Zr3Ag3Sn2 (P4mm)

The starting structure is that of Ag3Sn (Pmmn), with half of the Ag replaced by Zr in one ordered arrangement.

How was it computed?
We optimised the atoms and lattice with plane-wave LDA in VASP, keeping the symmetry. For comparison we relaxed it with the machine-learned potential PET-OMat-S.

Computing times, on virtual CPUs of a shared server
Method | k-points | One run
LDA (VASP) | 8×8×5 | 3.4 min on 2 CPUs
PET-OMat-S | n/a | under 1 s on 1 CPU
One run is the wall time to compute the 8-atom cell from scratch, at fixed geometry with those k-points, plus any analysis of its bands, orbitals and charges, which differs between methods.

The density of states is a broadened average over interpolated bands, and can be 20% or more from the value at the Fermi level itself.

Where are the atoms?
{"space_group": "P4mm (No. 99)", "abc_angstrom": [4.425, 4.425, 7.889], "angles": [90, 90, 90], "sites": [["Zr", "1b", 0.5, 0.5, 0.522], ["Zr", "2c", 0, 0.5, 0.2425], ["Ag", "1a", 0, 0, 0.989], ["Ag", "2c", 0, 0.5, 0.7608], ["Sn", "1b", 0.5, 0.5, 0.9769], ["Sn", "1a", 0, 0, 0.5055]]}

What does the calculation predict?
Formation energy (eV/atom): LDA gives −0.295, PET-OMat-S gives −0.238
Bulk modulus (GPa): PET-OMat-S gives 90
Density of states within 0.4 eV of E_F (states/eV per atom): LDA gives 0.46

What is known of its stability?
At 0 K, PET-OMat-S finds no imaginary vibration in a supercell of 32 atoms.